Computed properties of AgIn2Sn2 (I4mm)

The starting structure is that of In (I4/mmm), with 2/5 of the In replaced by Sn and 1/5 of the In replaced by Ag in one ordered arrangement.

PBEsol: plane-wave DFT (VASP), gave the structure
SevenNet-0: machine-learned potential, relaxed for itself
r2SCAN: meta-GGA DFT (VASP), relaxed for itself

Computing times, on virtual CPUs of a shared server
Method | k-points | One run
PBEsol (VASP) | 11×11×11 | 3.1 min on 1 CPU
r2SCAN (VASP) | 11×11×11 | 3.2 min on 6 CPUs
SevenNet-0 | n/a | under 1 s on 1 CPU
One run is the wall time to compute the 5-atom cell from scratch, at fixed geometry with those k-points, plus any analysis of its bands, orbitals and charges, which differs between methods.

A machine-learned potential finds that this structure, once disturbed, distorts and gains at least 10 meV per atom. The density of states is a broadened average over interpolated bands, and can be 20% or more from the value at the Fermi level itself. The k-mesh alone can make changes of about 3% in the density of states, so its trend here is hardly resolved. A review of the runs doubts the volume per atom and density of states from r2SCAN (VASP), as this method may have relaxed the cell to another structure than the given one.

Property | PBEsol | SevenNet-0 | r2SCAN
Formation energy (eV/atom) | 0.003 | 0.001 | n/a
Volume per atom (Å³) | 23.86 | 25.68 | 24.65
Density of states at E_F (states/eV per atom) | 0.45 | n/a | 0.44
Highest phonon at Γ (cm⁻¹) | 112 | 82 | n/a

It has no band gap in PBEsol.

At 0 K, PBEsol finds no imaginary vibration at the zone centre, though SevenNet-0 finds a vibration that is very soft or unstable.

The crystal is tetragonal, I4mm (No. 107), with a = 3.249 Å, c = 22.613 Å. Its sites are Ag 2a (0, 0, 0.1987); In 2a (0, 0, 0.6140), 2a (0, 0, 0.3962); Sn 2a (0, 0, 0.0056), 2a (0, 0, 0.7855).